Relaxed structures: K4ZnP2

Biaxial strain was applied to K4ZnP2 in the (001) plane. Positive strain is tensile. The atoms and the rest of the lattice relaxed, so that the only stress is the imposed one.

K4ZnP2 (C2221), relaxed in PBEsol (GPAW):
{"group": "C222_1", "cell": {"a": 5.639, "b": 9.652, "c": 15.616}, "sites": [["K", "4a", 0.0594, 0.5, 0], ["K", "4b", 0, 0.4984, 0.25], ["K", "8c", 0.054, 0.1654, 0.0976], ["P", "8c", 0.0609, 0.1695, 0.8887], ["Zn", "4b", 0, 0.167, 0.75]]}

K4ZnP2 (C2221), relaxed in LDA (CP2K):
{"group": "C222_1", "cell": {"a": 5.56, "b": 9.483, "c": 15.356}, "sites": [["K", "4a", 0.0716, 0.5, 0], ["K", "4b", 0, 0.4983, 0.25], ["K", "8c", 0.0648, 0.1652, 0.0976], ["P", "8c", 0.0726, 0.1704, 0.8894], ["Zn", "4b", 0, 0.1667, 0.75]]}

K4ZnP2 (C2221), +1.5% biaxial strain in the (001) plane, relaxed in r2SCAN (VASP):
{"group": "C222_1", "cell": {"a": 5.789, "b": 9.902, "c": 15.654}, "sites": [["K", "4a", 0.0846, 0.5, 0.5], ["K", "4b", 0, 0.4985, 0.75], ["K", "8c", 0.0752, 0.1654, 0.5967], ["P", "8c", 0.0845, 0.1702, 0.3864], ["Zn", "4b", 0, 0.1665, 0.25]]}

K4ZnP2 (C2221), +1.5% biaxial strain in the (001) plane, relaxed in PBEsol (GPAW):
{"group": "C222_1", "cell": {"a": 5.722, "b": 9.796, "c": 15.551}, "sites": [["K", "4a", 0.0627, 0.5, 0.5], ["K", "4b", 0, 0.4978, 0.75], ["K", "8c", 0.0574, 0.1652, 0.5975], ["P", "8c", 0.0667, 0.1697, 0.389], ["Zn", "4b", 0, 0.1673, 0.25]]}

K4ZnP2 (C2221), +1.5% biaxial strain in the (001) plane, relaxed in LDA (CP2K):
{"group": "C222_1", "cell": {"a": 5.637, "b": 9.636, "c": 15.222}, "sites": [["K", "4a", 0.0943, 0.5, 0], ["K", "4b", 0, 0.4978, 0.25], ["K", "8c", 0.0835, 0.1654, 0.098], ["P", "8c", 0.0939, 0.1705, 0.889], ["Zn", "4b", 0, 0.1666, 0.75]]}

K4ZnP2 (C2221), +3% biaxial strain in the (001) plane, relaxed in r2SCAN (VASP):
{"group": "C222_1", "cell": {"a": 5.874, "b": 10.048, "c": 15.536}, "sites": [["K", "4a", 0.1005, 0.5, 0], ["K", "4b", 0, 0.4976, 0.25], ["K", "8c", 0.0878, 0.1654, 0.0969], ["P", "8c", 0.0997, 0.1707, 0.886], ["Zn", "4b", 0, 0.1667, 0.75]]}

K4ZnP2 (C2221), +3% biaxial strain in the (001) plane, relaxed in PBEsol (GPAW):
{"group": "C222_1", "cell": {"a": 5.807, "b": 9.941, "c": 15.362}, "sites": [["K", "4a", 0.1014, 0.5, 0.5], ["K", "4b", 0, 0.4963, 0.75], ["K", "8c", 0.0891, 0.1653, 0.5979], ["P", "8c", 0.1024, 0.1706, 0.3876], ["Zn", "4b", 0, 0.1671, 0.25]]}

K4ZnP2 (C2221), +3% biaxial strain in the (001) plane, relaxed in LDA (CP2K):
{"group": "C222_1", "cell": {"a": 5.72, "b": 9.778, "c": 15.106}, "sites": [["K", "4a", 0.1093, 0.5, 0.5], ["K", "4b", 0, 0.4967, 0.75], ["K", "8c", 0.0952, 0.1653, 0.5984], ["P", "8c", 0.1082, 0.1712, 0.3886], ["Zn", "4b", 0, 0.1669, 0.25]]}

K4ZnP2 (C2221), +4.5% biaxial strain in the (001) plane, relaxed in r2SCAN (VASP):
{"group": "C222_1", "cell": {"a": 5.96, "b": 10.194, "c": 15.408}, "sites": [["K", "4a", 0.1158, 0.5, 0.5], ["K", "4b", 0, 0.4961, 0.75], ["K", "8c", 0.0991, 0.1655, 0.5973], ["P", "8c", 0.1136, 0.1714, 0.3855], ["Zn", "4b", 0, 0.167, 0.25]]}

K4ZnP2 (C2221), +4.5% biaxial strain in the (001) plane, relaxed in PBEsol (GPAW):
{"group": "C222_1", "cell": {"a": 5.891, "b": 10.086, "c": 15.242}, "sites": [["K", "4a", 0.1155, 0.5, 0.5], ["K", "4b", 0, 0.4944, 0.75], ["K", "8c", 0.0997, 0.1653, 0.5981], ["P", "8c", 0.1158, 0.1714, 0.3871], ["Zn", "4b", 0, 0.1675, 0.25]]}

K4ZnP2 (C2221), +4.5% biaxial strain in the (001) plane, relaxed in LDA (CP2K):
{"group": "C222_1", "cell": {"a": 5.803, "b": 9.921, "c": 14.979}, "sites": [["K", "4a", 0.1239, 0.5, 0.5], ["K", "4b", 0, 0.4951, 0.75], ["K", "8c", 0.1058, 0.1653, 0.5988], ["P", "8c", 0.1214, 0.172, 0.3881], ["Zn", "4b", 0, 0.1673, 0.25]]}

K4ZnP2 (C2221), +4.5% biaxial strain in the (001) plane, other dimensions held, relaxed in r2SCAN (VASP):
{"group": "C222_1", "cell": {"a": 5.96, "b": 10.194, "c": 15.786}, "sites": [["K", "4a", 0.0942, 0.5, 0.5], ["K", "4b", 0, 0.4965, 0.75], ["K", "8c", 0.0821, 0.1654, 0.5953], ["P", "8c", 0.0936, 0.1703, 0.385], ["Zn", "4b", 0, 0.1674, 0.25]]}

K4ZnP2 (C2221), +4.5% biaxial strain in the (001) plane, other dimensions held, relaxed in PBEsol (GPAW):
{"group": "C222_1", "cell": {"a": 5.891, "b": 10.086, "c": 15.614}, "sites": [["K", "4a", 0.0958, 0.5, 0.5], ["K", "4b", 0, 0.4945, 0.75], ["K", "8c", 0.0839, 0.1651, 0.5962], ["P", "8c", 0.0964, 0.1707, 0.3865], ["Zn", "4b", 0, 0.1683, 0.25]]}

K4ZnP2 (C2221), +4.5% biaxial strain in the (001) plane, other dimensions held, relaxed in LDA (CP2K):
{"group": "C222_1", "cell": {"a": 5.803, "b": 9.921, "c": 15.375}, "sites": [["K", "4a", 0.1029, 0.5, 0.5], ["K", "4b", 0, 0.4949, 0.75], ["K", "8c", 0.089, 0.165, 0.5963], ["P", "8c", 0.1009, 0.1713, 0.3875], ["Zn", "4b", 0, 0.1684, 0.25]]}
